Relaxed structures: CdSe

In CdSe, every Cd atom was replaced by Mg or Zn. Each began in the structure of CdSe, and the atoms and the lattice relaxed within its symmetry.

ZnSe (P63mc), relaxed in revPBE (Quantum ESPRESSO):
{"group": "P6_3mc", "cell": {"a": 4.081, "c": 6.697}, "sites": [["Se", "2b", "1/3", "2/3", 0.3752], ["Zn", "2b", "1/3", "2/3", 0.0007]]}
